Computed properties of Fe3Co2Pt (Imma)

The starting structure is that of CoFe (Pm-3m), with 1/3 of the Co replaced by Pt in one ordered arrangement.

VASP relaxed the cell in PBE, with PBE PAW potentials (Fe, Co, Pt), a 450 eV cutoff, Gaussian smearing of 0.1 eV.

Computing times, on virtual CPUs of a shared server
Method | k-points | One run
PBE (VASP) | 8×8×8 | 3.2 min on 16 CPUs
One run is the wall time to compute the 12-atom cell from scratch, at fixed geometry with those k-points, plus any analysis of its bands, orbitals and charges, which differs between methods.

A machine-learned potential finds that this structure, once disturbed, distorts and gains at least 6 meV per atom. The density of states is a broadened average over interpolated bands, and can be 20% or more from the value at the Fermi level itself. The spins were started parallel, and another order may lie lower.

Formation energy (eV/atom): PBE gives −0.060
Spin moment per atom (μB): PBE gives 2.03
Volume per atom (Å³): PBE gives 12.39
Density of states within 0.4 eV of E_F (states/eV per atom): PBE gives 0.91

It has no band gap in PBE, and the states at the Fermi level are mainly Fe d and Co d. The machine-learned potential MACE-MPA-0 has no result, as it relaxes the parent to another structure. The force field EAM has no result, as it relaxes the parent to another structure.

data_Fe3Co2Pt
_symmetry_space_group_name_H-M 'Imma'
_symmetry_Int_Tables_number 74
_cell_length_a 3.91
_cell_length_b 6.459
_cell_length_c 11.77
_cell_angle_alpha 90
_cell_angle_beta 90
_cell_angle_gamma 90
loop_
_atom_site_label
_atom_site_fract_x
_atom_site_fract_y
_atom_site_fract_z
Fe1 0 0.0262 0.6637
Fe2 0 0 0
Co1 0 0.75 0.1637
Co2 0 0.25 0.494
Pt1 0 0.25 0.1683